Orthorhombic W3S8O from first principles

W3S8O was built from WO3 (P6/mmm) by replacing 88.9% of the O by S in an ordered pattern.

Structure relaxed by r2SCAN in a DFT program. Relaxed separately: the hybrid HSE06, PBEsol and the hybrid HSE12s+SOC.

Computing times, on virtual CPUs of a shared AMD EPYC server
Method | k-points | One run
r2SCAN | 5×5×9 | 1.8 min on 1 CPU
PBEsol | 5×5×9 | 73 s on 1 CPU
r2SCAN+SOC | 5×5×9 | 1.8 min on 2 CPUs
HSE06 | 5×5×9 | 1.8 min on 8 CPUs
HSE12s+SOC | 5×5×9 | 8.4 min on 16 CPUs
One run is the wall time to compute the 12-atom cell from scratch, at fixed geometry with those k-points, plus any analysis of its bands, orbitals and charges, which differs between methods.

The formation energy's elemental references include the S8 molecule. HSE06 tends to make a metal's bands too wide and its moments too large, so a GGA is often nearer to measurement. HSE12s+SOC tends to make a metal's bands too wide and its moments too large, so a GGA is often nearer to measurement. HSE12s is a refit of the screened hybrid HSE06, with more exact exchange of half the range. The density of states is a broadened average over interpolated bands, and can be 20% or more from the value at the Fermi level itself.

data_W3S8O
_symmetry_space_group_name_H-M 'Cmmm'
_symmetry_Int_Tables_number 65
_cell_length_a 9.101
_cell_length_b 15.682
_cell_length_c 4.422
_cell_angle_alpha 90
_cell_angle_beta 90
_cell_angle_gamma 90
loop_
_atom_site_label
_atom_site_fract_x
_atom_site_fract_y
_atom_site_fract_z
S1 0.25 0.25 0.5
O1 0 0.5 0.5
S2 0.3221 0.1051 0
S3 0 0.2099 0
W1 0.25 0.25 0
W2 0 0.5 0

Property | r2SCAN | HSE06 | PBEsol | HSE12s+SOC
Formation energy (eV/atom) | −0.168 | 0.014 | −0.138 | n/a
Volume per atom (Å³) | 26.30 | 26.00 | 26.04 | 25.77
Bulk modulus (GPa) | n/a | 88 | 82 | n/a
Density of states within 0.4 eV of E_F (states/eV per atom) | 0.46 | 0.35 | 0.50 | 0.37
Shear modulus (GPa) | n/a | 49 | 44 | n/a
Debye temperature from elasticity (K) | n/a | 373 | 356 | n/a

It has no band gap in r2SCAN, and the states at the Fermi level are mainly S p. It has none in HSE06 or HSE12s+SOC either.

At 0 K, r2SCAN finds it unstable, with imaginary vibration at the zone centre (down to 496i cm⁻¹).